Relaxed structures from a DFT study of 2H-WSe2 (P63/mmc) with Re on 4.17% of the W sites (6.7×10²⁰ cm⁻³); bulk layered crystal, periodic array of neutral dopants, at the undoped r2SCAN+rVV10 lattice

They can include metastable forms, forms that only their symmetry keeps from distorting, and reference structures, such as a clean host or a free molecule. Many lattices were held, and may come from another functional.

A doped cell (1 Re, 48 Se and 23 W atoms), relaxed in r2SCAN+rVV10 on the undoped crystal's lattice:
72
Lattice="-9.9001 -5.7158 0 -9.9001 5.7158 0 0 0 -13.1509" pbc="T T T"
Se -8.251 -4.764 -11.536
Se -13.198 -1.904 -11.535
Se -9.902 -1.904 -11.535
Se -6.6 -1.908 -11.535
Se -3.29 -1.9 -11.52
Se -1.65 0.942 -11.52
Se -14.852 0.954 -11.535
Se -11.55 0.954 -11.536
Se -8.248 0.954 -11.535
Se -4.949 0.952 -11.536
Se -9.91 3.816 -11.52
Se -6.6 3.808 -11.535
W -9.894 -3.807 -9.863
W -6.604 -3.813 -9.863
W -14.85 -0.953 -9.863
W -8.25 -0.953 -9.863
Re -1.65 -0.953 -9.863
W -18.144 -0.949 -9.863
W -11.55 -0.948 -9.863
W -4.956 -0.949 -9.863
W -13.2 1.898 -9.863
W -9.9 1.898 -9.863
W -6.596 1.903 -9.863
W -3.306 1.908 -9.863
Se -8.251 -4.764 -8.19
Se -13.198 -1.904 -8.191
Se -9.902 -1.904 -8.191
Se -6.6 -1.908 -8.191
Se -3.29 -1.9 -8.206
Se -1.65 0.942 -8.206
Se -14.852 0.954 -8.191
Se -11.55 0.954 -8.19
Se -8.248 0.954 -8.191
Se -4.949 0.952 -8.19
Se -9.91 3.816 -8.206
Se -6.6 3.808 -8.191
Se -9.901 -3.811 -4.958
Se -6.6 -3.811 -4.957
Se -14.85 -0.953 -4.957
Se -11.55 -0.952 -4.957
Se -8.25 -0.953 -4.957
Se -4.949 -0.953 -4.958
Se -1.65 -0.953 -4.958
Se -13.2 1.906 -4.958
Se -9.9 1.906 -4.958
Se -6.6 1.905 -4.957
Se -3.299 1.905 -4.958
Se -8.251 4.763 -4.958
W -8.252 -4.764 -3.288
W -13.2 -1.906 -3.288
W -9.9 -1.906 -3.288
W -6.6 -1.905 -3.288
W -3.299 -1.905 -3.288
W -14.85 0.953 -3.288
W -11.55 0.954 -3.288
W -8.251 0.953 -3.288
W -4.949 0.952 -3.288
W -1.65 0.952 -3.288
W -9.901 3.811 -3.288
W -6.6 3.811 -3.288
Se -9.901 -3.811 -1.617
Se -6.6 -3.811 -1.619
Se -14.85 -0.953 -1.618
Se -11.55 -0.952 -1.619
Se -8.25 -0.953 -1.618
Se -4.949 -0.953 -1.617
Se -1.65 -0.953 -1.617
Se -13.2 1.906 -1.617
Se -9.9 1.906 -1.617
Se -6.6 1.905 -1.619
Se -3.299 1.905 -1.617
Se -8.251 4.763 -1.617

A doped cell (1 Re, 48 Se and 23 W atoms, net moment 0.9 μB), relaxed in r2SCAN+rVV10 on the undoped crystal's lattice:
72
Lattice="-9.9001 -5.7158 0 -9.9001 5.7158 0 0 0 -13.1509" pbc="T T T"
Se -11.546 -4.715 -11.57
Se -13.207 -1.901 -11.529
Se -9.886 -1.901 -11.529
Se -6.584 -1.909 -11.534
Se -18.153 0.948 -11.528
Se -14.86 0.948 -11.546
Se -11.546 0.93 -11.54
Se -8.232 0.948 -11.546
Se -4.939 0.948 -11.528
Se -13.148 3.807 -11.487
Se -9.944 3.807 -11.487
Se -6.608 3.807 -11.534
W -13.176 -3.808 -9.863
W -9.916 -3.808 -9.863
W -11.546 -0.957 -9.863
W -4.94 -0.958 -9.863
W -14.863 -0.945 -9.863
W -8.229 -0.945 -9.863
Re -1.646 -0.8 -9.863
W -13.199 1.836 -9.863
W -9.892 1.835 -9.863
W -16.495 1.904 -9.863
W -6.598 1.904 -9.863
W -8.252 4.757 -9.863
Se -11.546 -4.715 -8.156
Se -13.207 -1.901 -8.196
Se -9.886 -1.902 -8.197
Se -6.584 -1.909 -8.192
Se -18.153 0.948 -8.198
Se -14.86 0.948 -8.179
Se -11.546 0.929 -8.185
Se -8.232 0.948 -8.179
Se -4.939 0.948 -8.198
Se -13.148 3.807 -8.238
Se -9.944 3.807 -8.239
Se -6.608 3.807 -8.191
Se -13.204 -3.804 -4.957
Se -9.903 -3.804 -4.957
Se -6.604 -3.805 -4.956
Se -18.155 -0.947 -4.958
Se -14.854 -0.947 -4.956
Se -11.553 -0.947 -4.957
Se -8.253 -0.946 -4.956
Se -4.952 -0.947 -4.958
Se -1.653 -0.946 -4.957
Se -13.203 1.912 -4.957
Se -9.904 1.912 -4.957
Se -6.603 1.911 -4.956
W -11.553 -4.757 -3.288
W -8.254 -4.758 -3.288
W -16.504 -1.899 -3.288
W -13.203 -1.899 -3.288
W -9.903 -1.899 -3.288
W -6.602 -1.899 -3.288
W -3.303 -1.898 -3.288
W -14.853 0.959 -3.288
W -11.553 0.958 -3.288
W -8.254 0.959 -3.288
W -4.953 0.958 -3.288
W -9.904 3.818 -3.288
Se -13.204 -3.804 -1.619
Se -9.903 -3.804 -1.619
Se -6.604 -3.805 -1.62
Se -18.155 -0.947 -1.618
Se -14.854 -0.947 -1.62
Se -11.553 -0.947 -1.619
Se -8.253 -0.947 -1.62
Se -4.952 -0.947 -1.618
Se -1.653 -0.946 -1.619
Se -13.203 1.912 -1.619
Se -9.904 1.912 -1.619
Se -6.603 1.911 -1.62
